Nb2Se5 (Cmmm)

This crystal was derived from Ta2O5 (P2/m) by replacing Ta by Nb, then replacing O by Se.

Method
Structure relaxed by PBE in our DFT code. Relaxed separately: the machine-learned potential SevenNet-l3i5.

Computing times, on virtual CPUs of a shared Intel Xeon (Granite Rapids) server
Method | k-points | One run
PBE (our DFT code) | 6×8×6 | 2.4 min on 1 CPU
r2SCAN (VASP) | 6×8×6 | not given
HSE06 (VASP) | 4×4×4 | not given
SevenNet-l3i5 | n/a | under 1 s on 1 CPU
One run is the wall time to compute the 7-atom cell from scratch, at fixed geometry with those k-points, plus any analysis of its bands, orbitals and charges, which differs between methods.

A machine-learned potential finds that this structure, once disturbed, distorts and gains at least 92 meV per atom. The density of states is a broadened average over interpolated bands, and can be 20% or more from the value at the Fermi level itself.

Structure
The crystal is orthorhombic (Cmmm). Its primitive cell in JSON:
{"lattice_angstrom": [[4.9929, 0.0, 0.0], [0.0, 0.0, -5.0078], [-2.4964, 8.3804, 0.0]], "species": ["Se", "Se", "Se", "Se", "Se", "Nb", "Nb"], "fractional": [[0.6483, 0.5, 0.7966], [0.3517, 0.5, 0.2034], [0.1909, 0.0, 0.8818], [0.8091, 0.0, 0.1182], [0.5, 0.0, 0.5], [0.6473, 0.0, 0.7945], [0.3527, 0.0, 0.2055]]}

Stability
At 0 K, PBE finds it unstable, with imaginary vibration at the zone centre (down to 64i cm⁻¹).

Properties
Property | PBE | SevenNet-l3i5
Formation energy (eV/atom) | −0.398 | −0.422
Volume per atom (Å³) | 29.93 | 30.35
Density of states at E_F (states/eV per atom) | 0.86 | n/a
Highest phonon at Γ (cm⁻¹) | 232 | 231

It has no band gap in PBE, and the states at the Fermi level are mainly Nb d and Se p. With 8×10×8 k-points in place of 6×8×6, PBE gives a density of states at E_F of 0.99 states/eV per atom.